Relaxed structures: PdNi6Au2In3

In PdNi6Au2In3, every Ni atom was replaced by Co, Ag or Pt. Each began in the structure of PdNi6Au2In3, and the atoms and the lattice relaxed within its symmetry.

PdAg6Au2In3 (P3m1), held on the lattice of PdNi6Au2In3, relaxed in PBEsol (VASP):
{"group": "P3m1", "cell": {"a": 4.249, "c": 10.963}, "sites": [["Ag", "1a", 0, 0, 0.3287], ["Ag", "1b", "1/3", "2/3", 0.005], ["Ag", "1b", "1/3", "2/3", 0.2459], ["Ag", "1b", "1/3", "2/3", 0.4956], ["Ag", "1b", "1/3", "2/3", 0.7516], ["Ag", "1c", "2/3", "1/3", 0.1654], ["Au", "1a", 0, 0, 0.8391], ["Au", "1c", "2/3", "1/3", 0.6652], ["In", "1a", 0, 0, 0.587], ["In", "1c", "2/3", "1/3", 0.4072], ["In", "1c", "2/3", "1/3", 0.9246], ["Pd", "1a", 0, 0, 0.0848]]}
